Relaxed structures: Ga4AsBi3

In Ga4AsBi3, every Ga atom was replaced by Al or In. Each began in the structure of Ga4AsBi3, and the atoms and the lattice relaxed within its symmetry.

Ga4AsBi3 (R3m), relaxed in optPBE-vdW (VASP):
{"group": "R3m", "cell": {"a": 4.456, "c": 43.826}, "sites": [["As", "3a", 0, 0, 0.6822], ["Bi", "3a", 0, 0, 0.1824], ["Bi", "3a", 0, 0, 0.4292], ["Bi", "3a", 0, 0, 0.9355], ["Ga", "3a", 0, 0, 0.2462], ["Ga", "3a", 0, 0, 0.4927], ["Ga", "3a", 0, 0, 0.7394], ["Ga", "3a", 0, 0, 0.9997]]}

Ga4AsBi3 (R3m), relaxed in HSE06 (our DFT code):
{"group": "R3m", "cell": {"a": 4.378, "c": 42.912}, "sites": [["As", "3a", 0, 0, 0.3178], ["Bi", "3a", 0, 0, 0.0648], ["Bi", "3a", 0, 0, 0.5708], ["Bi", "3a", 0, 0, 0.8177], ["Ga", "3a", 0, 0, 0.0006], ["Ga", "3a", 0, 0, 0.2602], ["Ga", "3a", 0, 0, 0.5071], ["Ga", "3a", 0, 0, 0.7539]]}

Ga4AsBi3 (R3m), relaxed in LDA (SIESTA):
{"group": "R3m", "cell": {"a": 4.343, "c": 42.685}, "sites": [["As", "3a", 0, 0, 0.682], ["Bi", "3a", 0, 0, 0.1824], ["Bi", "3a", 0, 0, 0.4292], ["Bi", "3a", 0, 0, 0.9355], ["Ga", "3a", 0, 0, 0.2461], ["Ga", "3a", 0, 0, 0.4927], ["Ga", "3a", 0, 0, 0.7395], ["Ga", "3a", 0, 0, 0.9997]]}

Al4AsBi3 (R3m), relaxed in PBEsol (our DFT code):
{"group": "R3m", "cell": {"a": 4.368, "c": 42.916}, "sites": [["Al", "3a", 0, 0, 0.2462], ["Al", "3a", 0, 0, 0.4928], ["Al", "3a", 0, 0, 0.7394], ["Al", "3a", 0, 0, 0.9997], ["As", "3a", 0, 0, 0.6818], ["Bi", "3a", 0, 0, 0.1824], ["Bi", "3a", 0, 0, 0.4291], ["Bi", "3a", 0, 0, 0.9358]]}

Al4AsBi3 (R3m), relaxed in optPBE-vdW (VASP):
{"group": "R3m", "cell": {"a": 4.434, "c": 43.543}, "sites": [["Al", "3a", 0, 0, 0.0005], ["Al", "3a", 0, 0, 0.2604], ["Al", "3a", 0, 0, 0.5071], ["Al", "3a", 0, 0, 0.7538], ["As", "3a", 0, 0, 0.3179], ["Bi", "3a", 0, 0, 0.0645], ["Bi", "3a", 0, 0, 0.5709], ["Bi", "3a", 0, 0, 0.8177]]}

Al4AsBi3 (R3m), relaxed in HSE06 (our DFT code):
{"group": "R3m", "cell": {"a": 4.371, "c": 42.915}, "sites": [["Al", "3a", 0, 0, 0.2462], ["Al", "3a", 0, 0, 0.4929], ["Al", "3a", 0, 0, 0.7397], ["Al", "3a", 0, 0, 0.9994], ["As", "3a", 0, 0, 0.682], ["Bi", "3a", 0, 0, 0.1823], ["Bi", "3a", 0, 0, 0.4292], ["Bi", "3a", 0, 0, 0.9355]]}

In4AsBi3 (R3m), relaxed in PBEsol (our DFT code):
{"group": "R3m", "cell": {"a": 4.637, "c": 45.607}, "sites": [["As", "3a", 0, 0, 0.3185], ["Bi", "3a", 0, 0, 0.0643], ["Bi", "3a", 0, 0, 0.5706], ["Bi", "3a", 0, 0, 0.8174], ["In", "3a", 0, 0, 0.0003], ["In", "3a", 0, 0, 0.2605], ["In", "3a", 0, 0, 0.5072], ["In", "3a", 0, 0, 0.7538]]}

In4AsBi3 (R3m), relaxed in optPBE-vdW (VASP):
{"group": "R3m", "cell": {"a": 4.743, "c": 46.646}, "sites": [["As", "3a", 0, 0, 0.6816], ["Bi", "3a", 0, 0, 0.1826], ["Bi", "3a", 0, 0, 0.4294], ["Bi", "3a", 0, 0, 0.9355], ["In", "3a", 0, 0, 0.2462], ["In", "3a", 0, 0, 0.4928], ["In", "3a", 0, 0, 0.7395], ["In", "3a", 0, 0, 0.9996]]}

In4AsBi3 (R3m), relaxed in HSE06 (our DFT code):
{"group": "R3m", "cell": {"a": 4.657, "c": 45.717}, "sites": [["As", "3a", 0, 0, 0.6817], ["Bi", "3a", 0, 0, 0.1824], ["Bi", "3a", 0, 0, 0.4295], ["Bi", "3a", 0, 0, 0.9354], ["In", "3a", 0, 0, 0.2461], ["In", "3a", 0, 0, 0.493], ["In", "3a", 0, 0, 0.7399], ["In", "3a", 0, 0, 0.9993]]}

In4AsBi3 (R3m), relaxed in LDA (SIESTA):
{"group": "R3m", "cell": {"a": 4.61, "c": 45.267}, "sites": [["As", "3a", 0, 0, 0.6815], ["Bi", "3a", 0, 0, 0.1825], ["Bi", "3a", 0, 0, 0.4294], ["Bi", "3a", 0, 0, 0.9355], ["In", "3a", 0, 0, 0.2462], ["In", "3a", 0, 0, 0.4929], ["In", "3a", 0, 0, 0.7397], ["In", "3a", 0, 0, 0.9995]]}

In4AsBi3 (R3m), held on the lattice of Ga4AsBi3, relaxed in r2SCAN (our DFT code):
{"group": "R3m", "cell": {"a": 4.376, "c": 42.917}, "sites": [["As", "3a", 0, 0, 0.6802], ["Bi", "3a", 0, 0, 0.1828], ["Bi", "3a", 0, 0, 0.4293], ["Bi", "3a", 0, 0, 0.9363], ["In", "3a", 0, 0, 0.0004], ["In", "3a", 0, 0, 0.2463], ["In", "3a", 0, 0, 0.4927], ["In", "3a", 0, 0, 0.739]]}

In4AsBi3 (R3m), held on the lattice of Ga4AsBi3, relaxed in PBEsol (our DFT code):
{"group": "R3m", "cell": {"a": 4.358, "c": 42.888}, "sites": [["As", "3a", 0, 0, 0.6799], ["Bi", "3a", 0, 0, 0.183], ["Bi", "3a", 0, 0, 0.4292], ["Bi", "3a", 0, 0, 0.9367], ["In", "3a", 0, 0, 0.0008], ["In", "3a", 0, 0, 0.2464], ["In", "3a", 0, 0, 0.4925], ["In", "3a", 0, 0, 0.7386]]}

In4AsBi3 (R3m), held on the lattice of Ga4AsBi3, relaxed in optPBE-vdW (VASP):
{"group": "R3m", "cell": {"a": 4.456, "c": 43.825}, "sites": [["As", "3a", 0, 0, 0.6802], ["Bi", "3a", 0, 0, 0.1829], ["Bi", "3a", 0, 0, 0.4293], ["Bi", "3a", 0, 0, 0.9365], ["In", "3a", 0, 0, 0.0005], ["In", "3a", 0, 0, 0.2463], ["In", "3a", 0, 0, 0.4926], ["In", "3a", 0, 0, 0.7389]]}

In4AsBi3 (R3m), held on the lattice of Ga4AsBi3, relaxed in HSE06 (our DFT code):
{"group": "R3m", "cell": {"a": 4.378, "c": 42.912}, "sites": [["As", "3a", 0, 0, 0.3197], ["Bi", "3a", 0, 0, 0.0638], ["Bi", "3a", 0, 0, 0.5707], ["Bi", "3a", 0, 0, 0.8172], ["In", "3a", 0, 0, 0.2608], ["In", "3a", 0, 0, 0.5072], ["In", "3a", 0, 0, 0.7537], ["In", "3a", 0, 0, 0.9997]]}
